Relaxed structures: Sr2Pt4Zn3Ga

In Sr2Pt4Zn3Ga, one Zn atom in 9 (4-fold site) was replaced by Al or Au. All runs used one cell of 30 atoms, in which the atoms and the lattice relaxed.

Sr2Pt4Zn3Ga (C222), relaxed in r2SCAN:
{"group": "C222", "cell": {"a": 6.066, "b": 6.099, "c": 10.515}, "sites": [["Ga", "2d", 0, 0, 0.5], ["Pt", "2a", 0, 0, 0], ["Pt", "2b", 0, 0.5, 0], ["Pt", "4k", 0.25, 0.25, 0.3715], ["Sr", "4k", 0.25, 0.25, 0.7575], ["Zn", "2c", 0, 0.5, 0.5], ["Zn", "4k", 0.25, 0.25, 0.1304]]}

Sr2Pt4Zn3Ga (C222), relaxed in HSE06:
{"group": "C222", "cell": {"a": 6.096, "b": 6.115, "c": 10.58}, "sites": [["Ga", "2d", 0, 0, 0.5], ["Pt", "2a", 0, 0, 0], ["Pt", "2b", 0, 0.5, 0], ["Pt", "4k", 0.25, 0.25, 0.3716], ["Sr", "4k", 0.25, 0.25, 0.7581], ["Zn", "2c", 0, 0.5, 0.5], ["Zn", "4k", 0.25, 0.25, 0.1302]]}

Sr2Pt4Zn3Ga (C222), relaxed in HSE03:
{"group": "C222", "cell": {"a": 6.098, "b": 6.121, "c": 10.588}, "sites": [["Ga", "2d", 0, 0, 0.5], ["Pt", "2a", 0, 0, 0], ["Pt", "2b", 0, 0.5, 0], ["Pt", "4k", 0.25, 0.25, 0.3715], ["Sr", "4k", 0.25, 0.25, 0.7581], ["Zn", "2c", 0, 0.5, 0.5], ["Zn", "4k", 0.25, 0.25, 0.1302]]}

Al substituting for Zn (4-fold site) in Sr2Pt4Zn3Ga (C222), 1 in 9, relaxed in r2SCAN:
{"group": "C222", "cell": {"a": 6.071, "b": 18.245, "c": 10.544}, "sites": [["Al", "2d", 0, 0, 0.5], ["Ga", "2c", 0, 0.5, 0.5], ["Ga", "4h", 0, 0.167, 0.5], ["Pt", "2a", 0, 0, 0], ["Pt", "2b", 0, 0.5, 0], ["Pt", "4g", 0, 0.1669, 0], ["Pt", "4g", 0, 0.3333, 0], ["Pt", "4k", 0.25, 0.25, 0.3719], ["Pt", "8l", 0.2436, 0.0812, 0.6275], ["Sr", "4k", 0.25, 0.25, 0.7574], ["Sr", "8l", 0.2487, 0.4162, 0.2401], ["Zn", "4h", 0, 0.3345, 0.5], ["Zn", "4k", 0.25, 0.25, 0.131], ["Zn", "8l", 0.2493, 0.0834, 0.8694]]}

Al substituting for Zn (4-fold site) in Sr2Pt4Zn3Ga (C222), 1 in 9, relaxed in PBEsol:
{"group": "C222", "cell": {"a": 5.999, "b": 18.014, "c": 10.59}, "sites": [["Al", "2d", 0, 0, 0.5], ["Ga", "2c", 0, 0.5, 0.5], ["Ga", "4h", 0, 0.1674, 0.5], ["Pt", "2a", 0, 0, 0], ["Pt", "2b", 0, 0.5, 0], ["Pt", "4g", 0, 0.1667, 0], ["Pt", "4g", 0, 0.3335, 0], ["Pt", "4k", 0.25, 0.25, 0.3698], ["Pt", "8l", 0.2438, 0.0815, 0.629], ["Sr", "4k", 0.25, 0.25, 0.7583], ["Sr", "8l", 0.2486, 0.4162, 0.2397], ["Zn", "4h", 0, 0.3343, 0.5], ["Zn", "4k", 0.25, 0.25, 0.1317], ["Zn", "8l", 0.2492, 0.0833, 0.868]]}

Al substituting for Zn (4-fold site) in Sr2Pt4Zn3Ga (C222), 1 in 9, relaxed in HSE06:
{"group": "C222", "cell": {"a": 6.101, "b": 18.301, "c": 10.596}, "sites": [["Al", "2d", 0, 0, 0.5], ["Ga", "2c", 0, 0.5, 0.5], ["Ga", "4h", 0, 0.1674, 0.5], ["Pt", "2a", 0, 0, 0], ["Pt", "2b", 0, 0.5, 0], ["Pt", "4g", 0, 0.1665, 0], ["Pt", "4g", 0, 0.3338, 0], ["Pt", "4k", 0.25, 0.25, 0.3716], ["Pt", "8l", 0.242, 0.0809, 0.6265], ["Sr", "4k", 0.25, 0.25, 0.7584], ["Sr", "8l", 0.2486, 0.4162, 0.2399], ["Zn", "4h", 0, 0.3345, 0.5], ["Zn", "4k", 0.25, 0.25, 0.1299], ["Zn", "8l", 0.2492, 0.0832, 0.8691]]}

Al substituting for Zn (4-fold site) in Sr2Pt4Zn3Ga (C222), 1 in 9, relaxed in HSE03:
{"group": "C222", "cell": {"a": 6.104, "b": 18.321, "c": 10.601}, "sites": [["Al", "2d", 0, 0, 0.5], ["Ga", "2c", 0, 0.5, 0.5], ["Ga", "4h", 0, 0.1674, 0.5], ["Pt", "2a", 0, 0, 0], ["Pt", "2b", 0, 0.5, 0], ["Pt", "4g", 0, 0.1665, 0], ["Pt", "4g", 0, 0.3337, 0], ["Pt", "4k", 0.25, 0.25, 0.3716], ["Pt", "8l", 0.242, 0.0809, 0.6265], ["Sr", "4k", 0.25, 0.25, 0.7584], ["Sr", "8l", 0.2486, 0.4162, 0.2399], ["Zn", "4h", 0, 0.3346, 0.5], ["Zn", "4k", 0.25, 0.25, 0.13], ["Zn", "8l", 0.2492, 0.0832, 0.8691]]}

Au substituting for Zn (4-fold site) in Sr2Pt4Zn3Ga (C222), 1 in 9, relaxed in r2SCAN:
{"group": "C222", "cell": {"a": 6.073, "b": 18.368, "c": 10.547}, "sites": [["Au", "2d", 0, 0, 0.5], ["Ga", "2c", 0, 0.5, 0.5], ["Ga", "4h", 0, 0.1651, 0.5], ["Pt", "2a", 0, 0, 0], ["Pt", "2b", 0, 0.5, 0], ["Pt", "4g", 0, 0.1681, 0], ["Pt", "4g", 0, 0.331, 0], ["Pt", "4k", 0.25, 0.25, 0.3723], ["Pt", "8l", 0.2349, 0.4123, 0.6348], ["Sr", "4k", 0.25, 0.25, 0.7572], ["Sr", "8l", 0.2468, 0.0826, 0.2427], ["Zn", "4h", 0, 0.3315, 0.5], ["Zn", "4k", 0.25, 0.25, 0.1327], ["Zn", "8l", 0.2473, 0.4156, 0.8731]]}

Au substituting for Zn (4-fold site) in Sr2Pt4Zn3Ga (C222), 1 in 9, relaxed in PBEsol:
{"group": "C222", "cell": {"a": 5.999, "b": 18.069, "c": 10.623}, "sites": [["Au", "2d", 0, 0, 0.5], ["Ga", "2c", 0, 0.5, 0.5], ["Ga", "4h", 0, 0.1646, 0.5], ["Pt", "2a", 0, 0, 0], ["Pt", "2b", 0, 0.5, 0], ["Pt", "4g", 0, 0.168, 0], ["Pt", "4g", 0, 0.3312, 0], ["Pt", "4k", 0.25, 0.25, 0.3705], ["Pt", "8l", 0.235, 0.4125, 0.6365], ["Sr", "4k", 0.25, 0.25, 0.7577], ["Sr", "8l", 0.2467, 0.0825, 0.2422], ["Zn", "4h", 0, 0.3315, 0.5], ["Zn", "4k", 0.25, 0.25, 0.134], ["Zn", "8l", 0.2475, 0.4157, 0.8715]]}

Au substituting for Zn (4-fold site) in Sr2Pt4Zn3Ga (C222), 1 in 9, relaxed in HSE06:
{"group": "C222", "cell": {"a": 6.099, "b": 18.387, "c": 10.626}, "sites": [["Au", "2d", 0, 0, 0.5], ["Ga", "2c", 0, 0.5, 0.5], ["Ga", "4h", 0, 0.1644, 0.5], ["Pt", "2a", 0, 0, 0], ["Pt", "2b", 0, 0.5, 0], ["Pt", "4g", 0, 0.1685, 0], ["Pt", "4g", 0, 0.3306, 0], ["Pt", "4k", 0.25, 0.25, 0.3732], ["Pt", "8l", 0.2354, 0.4126, 0.6351], ["Sr", "4k", 0.25, 0.25, 0.757], ["Sr", "8l", 0.2469, 0.0824, 0.242], ["Zn", "4h", 0, 0.3319, 0.5], ["Zn", "4k", 0.25, 0.25, 0.1335], ["Zn", "8l", 0.2473, 0.4154, 0.8736]]}

Au substituting for Zn (4-fold site) in Sr2Pt4Zn3Ga (C222), 1 in 9, relaxed in HSE03:
{"group": "C222", "cell": {"a": 6.102, "b": 18.407, "c": 10.632}, "sites": [["Au", "2d", 0, 0, 0.5], ["Ga", "2c", 0, 0.5, 0.5], ["Ga", "4h", 0, 0.1644, 0.5], ["Pt", "2a", 0, 0, 0], ["Pt", "2b", 0, 0.5, 0], ["Pt", "4g", 0, 0.1686, 0], ["Pt", "4g", 0, 0.3306, 0], ["Pt", "4k", 0.25, 0.25, 0.3732], ["Pt", "8l", 0.2354, 0.4127, 0.6352], ["Sr", "4k", 0.25, 0.25, 0.7569], ["Sr", "8l", 0.2469, 0.0824, 0.242], ["Zn", "4h", 0, 0.332, 0.5], ["Zn", "4k", 0.25, 0.25, 0.1336], ["Zn", "8l", 0.2473, 0.4154, 0.8737]]}
